Relaxed structures: LuNi2Ge2

Films of LuNi2Ge2 with (100) faces were cut to different thicknesses. Each has the bulk's composition, and bare surfaces. Indices refer to the conventional cell of the ordered crystal (I4/mmm). The in-plane lattice was held at the bulk's, and all atoms relaxed.

The (100) surface of LuNi2Ge2 (I4/mmm), 4.0 Å film, relaxed in PBE:
10
Lattice="9.7702 0 0 0 4.0307 0 0 0 15.0153" pbc="T T F"
Ge 1.46 2.015 6.107
Ge 8.31 2.015 6.107
Ni 2.436 0 6.733
Ni 7.335 0 6.733
Lu 4.885 2.015 7.214
Lu 0 0 7.801
Ni 2.45 2.015 8.282
Ni 7.321 2.015 8.282
Ge 3.425 0 8.908
Ge 6.345 0 8.908

The (100) surface of LuNi2Ge2 (I4/mmm), 6.0 Å film, relaxed in PBE:
15
Lattice="9.7702 0 0 0 4.0307 0 0 0 17.0307" pbc="T T F"
Ge 1.324 2.015 6.267
Ge 8.447 2.015 6.267
Ni 2.36 0 6.65
Ni 7.41 0 6.65
Lu 4.885 2.015 6.685
Lu 0 0 8.515
Ge 3.633 0 8.515
Ge 6.138 0 8.515
Ni 2.339 2.015 8.515
Ni 7.431 2.015 8.515
Lu 4.885 2.015 10.345
Ni 2.36 0 10.381
Ni 7.41 0 10.381
Ge 1.324 2.015 10.764
Ge 8.447 2.015 10.764

The (100) surface of LuNi2Ge2 (I4/mmm), 8.1 Å film, relaxed in PBE:
20
Lattice="9.7702 0 0 0 4.0307 0 0 0 19.046" pbc="T T F"
Ge 1.357 2.015 6.172
Ge 8.413 2.015 6.172
Ni 2.407 0 6.664
Ni 7.363 0 6.664
Lu 4.885 2.015 6.803
Lu 0 0 8.306
Ni 2.399 2.015 8.349
Ni 7.371 2.015 8.349
Ge 3.621 0 8.646
Ge 6.149 0 8.646
Ge 1.264 2.015 10.4
Ge 8.506 2.015 10.4
Ni 2.486 0 10.697
Ni 7.284 0 10.697
Lu 4.885 2.015 10.74
Lu 0 0 12.243
Ni 2.478 2.015 12.382
Ni 7.292 2.015 12.382
Ge 3.528 0 12.874
Ge 6.242 0 12.874
